Crystal record: In2Al5As5Bi2 (R3m)

This crystal was derived from In2Al5As5Sb2 (R3m; itself made from AlAs by substitution) by replacing Sb by Bi.

Method
We optimised the atoms and lattice with plane-wave r2SCAN in our DFT code, keeping the symmetry. We then ran the hybrid HSE06 (our DFT code) on the result.

Computing times, on virtual CPUs of a shared AMD EPYC server
Method | k-points | One run
r2SCAN (our DFT code) | 7×7×7 | 2.6 min on 2 CPUs
TASK (VASP) | 7×7×7 | not given
SCAN (VASP) | 7×7×7 | not given
HSE06 (our DFT code) | 4×4×4 | 63 s on 4 CPUs
HISS+SOC (our DFT code) | 4×4×4 | 3.7 min on 16 CPUs
One run is the wall time to compute the 14-atom cell from scratch, at fixed geometry with those k-points, plus any analysis of its bands, orbitals and charges, which differs between methods.

Spin-orbit coupling is left out of the properties listed below, though the crystal holds Bi. For the thermal conductivity, force constants were fitted to randomly displaced supercells, with k-meshes of their own, for the phonons' Boltzmann equation with three-phonon, four-phonon and isotope scattering. The crystal is perfect, ordered and at its 0 K volume, and conduction and scattering by electrons are left out. With r2SCAN or PBEsol, half of about 90 measured crystals came within a fifth and nine in ten within a factor of 2, not counting the softest and most anharmonic, for which no value is given. Where a gap was too narrow for Born charges, long-range dipole forces are left out, which in tests changed a value by up to about 10%. A random alloy can conduct several times less than an ordered one, and tens of times less if its masses differ widely. A learned potential lacks long-range dipole forces, and is typically 10 to 25% from DFT.

Structure
Trigonal, R3m (No. 160, hexagonal axes), with a = 4.237 Å, c = 72.691 Å
Al 3a (0, 0, 0.0007), 3a (0, 0, 0.7112), 3a (0, 0, 0.1453), 3a (0, 0, 0.8559), 3a (0, 0, 0.5666)
As 3a (0, 0, 0.6773), 3a (0, 0, 0.1116), 3a (0, 0, 0.8220), 3a (0, 0, 0.5327), 3a (0, 0, 0.9670)
In 3a (0, 0, 0.4321), 3a (0, 0, 0.2874)
Bi 3a (0, 0, 0.3924), 3a (0, 0, 0.2477)

Properties
Property | Method and value
Band gap (eV) | r2SCAN gives 0.16, HSE06 gives 0.42
Formation energy (eV/atom) | r2SCAN gives −0.350
Volume per atom (Å³) | r2SCAN gives 26.91
Mean lattice thermal conductivity at 300 K (W/(m K)) | r2SCAN gives 11.7

The r2SCAN gap is so narrow that the bands may be crossed or inverted. TASK in the program VASP disagrees on the band gap, giving 0.79 eV. PBEsol in our DFT code disagrees on the formation energy, giving −0.183 eV/atom.

Stability
At 0 K, r2SCAN finds no imaginary vibration at the zone centre.